Relaxed structures: SiC

A uniaxial stress strained SiC along [0001]. Positive strain is tensile. The atoms and the rest of the lattice relaxed, so that the only stress is the imposed one.

SiC (R3m), -0.75% uniaxial strain along [0001], relaxed in PBE (VASP):
{"group": "R3m", "cell": {"a": 3.097, "c": 52.743}, "sites": [["C", "3a", 0, 0, 0.1547], ["C", "3a", 0, 0, 0.25], ["C", "3a", 0, 0, 0.3927], ["C", "3a", 0, 0, 0.5356], ["C", "3a", 0, 0, 0.6785], ["C", "3a", 0, 0, 0.7738], ["C", "3a", 0, 0, 0.9643], ["Si", "3a", 0, 0, 0.0001], ["Si", "3a", 0, 0, 0.1905], ["Si", "3a", 0, 0, 0.2858], ["Si", "3a", 0, 0, 0.4286], ["Si", "3a", 0, 0, 0.5715], ["Si", "3a", 0, 0, 0.7143], ["Si", "3a", 0, 0, 0.8096]]}

SiC (R3m), +0.75% uniaxial strain along [0001], relaxed in PBE (VASP):
{"group": "R3m", "cell": {"a": 3.093, "c": 53.54}, "sites": [["C", "3a", 0, 0, 0.0357], ["C", "3a", 0, 0, 0.2261], ["C", "3a", 0, 0, 0.3214], ["C", "3a", 0, 0, 0.4643], ["C", "3a", 0, 0, 0.6072], ["C", "3a", 0, 0, 0.7499], ["C", "3a", 0, 0, 0.8452], ["Si", "3a", 0, 0, 0], ["Si", "3a", 0, 0, 0.1905], ["Si", "3a", 0, 0, 0.2858], ["Si", "3a", 0, 0, 0.4286], ["Si", "3a", 0, 0, 0.5715], ["Si", "3a", 0, 0, 0.7143], ["Si", "3a", 0, 0, 0.8096]]}

SiC (R3m), +1.5% uniaxial strain along [0001], relaxed in PBE (VASP):
{"group": "R3m", "cell": {"a": 3.091, "c": 53.938}, "sites": [["C", "3a", 0, 0, 0.0356], ["C", "3a", 0, 0, 0.2261], ["C", "3a", 0, 0, 0.3214], ["C", "3a", 0, 0, 0.4643], ["C", "3a", 0, 0, 0.6072], ["C", "3a", 0, 0, 0.7499], ["C", "3a", 0, 0, 0.8452], ["Si", "3a", 0, 0, 0.0001], ["Si", "3a", 0, 0, 0.1905], ["Si", "3a", 0, 0, 0.2858], ["Si", "3a", 0, 0, 0.4286], ["Si", "3a", 0, 0, 0.5715], ["Si", "3a", 0, 0, 0.7143], ["Si", "3a", 0, 0, 0.8096]]}

SiC (R3m), +1.5% uniaxial strain along [0001], other dimensions held, relaxed in PBE (VASP):
{"group": "R3m", "cell": {"a": 3.095, "c": 53.938}, "sites": [["C", "3a", 0, 0, 0.0356], ["C", "3a", 0, 0, 0.2261], ["C", "3a", 0, 0, 0.3214], ["C", "3a", 0, 0, 0.4643], ["C", "3a", 0, 0, 0.6072], ["C", "3a", 0, 0, 0.7499], ["C", "3a", 0, 0, 0.8452], ["Si", "3a", 0, 0, 0], ["Si", "3a", 0, 0, 0.1905], ["Si", "3a", 0, 0, 0.2858], ["Si", "3a", 0, 0, 0.4286], ["Si", "3a", 0, 0, 0.5715], ["Si", "3a", 0, 0, 0.7143], ["Si", "3a", 0, 0, 0.8096]]}
